Relaxed structures: K3GaSe3

Biaxial strain was applied to K3GaSe3 in the (010) plane. Positive strain is tensile. Indices refer to the conventional cell of the ordered crystal (P21/c). The atoms and the rest of the lattice relaxed, so that the only stress is the imposed one.

K3GaSe3 (P21/c), relaxed in PBE (GPAW):
{"group": "P2_1/c", "cell": {"a": 8.193, "b": 13.37, "c": 10.559, "beta": 127.76}, "sites": [["Ga", "4e", 0.0565, 0.0653, 0.1615], ["K", "4e", 0.1531, 0.6893, 0.9265], ["K", "4e", 0.3184, 0.1052, 0.5992], ["K", "4e", 0.3666, 0.1145, 0.029], ["Se", "4e", 0.1352, 0.5497, 0.2348], ["Se", "4e", 0.1761, 0.5997, 0.6358], ["Se", "4e", 0.3251, 0.1919, 0.3031]]}

K3GaSe3 (P21/c), -1.5% biaxial strain in the (010) plane, relaxed in PBE (GPAW):
{"group": "P2_1/c", "cell": {"a": 8.07, "b": 13.611, "c": 10.401, "beta": 127.75}, "sites": [["Ga", "4e", 0.0517, 0.0674, 0.1597], ["K", "4e", 0.1595, 0.6885, 0.9394], ["K", "4e", 0.3177, 0.1062, 0.5979], ["K", "4e", 0.3597, 0.1155, 0.0223], ["Se", "4e", 0.1429, 0.5528, 0.2355], ["Se", "4e", 0.177, 0.5963, 0.6425], ["Se", "4e", 0.3186, 0.1944, 0.2983]]}

K3GaSe3 (P21/c), -3% biaxial strain in the (010) plane, relaxed in PBE (GPAW):
{"group": "P2_1/c", "cell": {"a": 7.947, "b": 13.986, "c": 10.242, "beta": 127.75}, "sites": [["Ga", "4e", 0.0417, 0.0707, 0.1544], ["K", "4e", 0.1808, 0.695, 0.9541], ["K", "4e", 0.3066, 0.1059, 0.5927], ["K", "4e", 0.3433, 0.116, 0.0109], ["Se", "4e", 0.1603, 0.5604, 0.2429], ["Se", "4e", 0.1843, 0.5885, 0.6545], ["Se", "4e", 0.3006, 0.1993, 0.287]]}

K3GaSe3 (P21/c), -4.5% biaxial strain in the (010) plane, relaxed in PBE (GPAW):
{"group": "P2_1/c", "cell": {"a": 7.824, "b": 14.327, "c": 10.084, "beta": 127.75}, "sites": [["Ga", "4e", 0.0328, 0.073, 0.1496], ["K", "4e", 0.1957, 0.6968, 0.9653], ["K", "4e", 0.299, 0.1061, 0.5887], ["K", "4e", 0.3316, 0.1168, 0.0013], ["Se", "4e", 0.1729, 0.5636, 0.2472], ["Se", "4e", 0.1908, 0.582, 0.6642], ["Se", "4e", 0.2857, 0.2024, 0.2772]]}

K3GaSe3 (P21/c), -4.5% biaxial strain in the (010) plane, other dimensions held, relaxed in PBE (GPAW):
{"group": "P2_1/c", "cell": {"a": 7.824, "b": 13.365, "c": 10.084, "beta": 127.75}, "sites": [["Ga", "4e", 0.0561, 0.0674, 0.1628], ["K", "4e", 0.1478, 0.6882, 0.9399], ["K", "4e", 0.3252, 0.1035, 0.6013], ["K", "4e", 0.3591, 0.1177, 0.0171], ["Se", "4e", 0.1466, 0.5565, 0.2327], ["Se", "4e", 0.1714, 0.6016, 0.6443], ["Se", "4e", 0.3348, 0.1932, 0.3053]]}
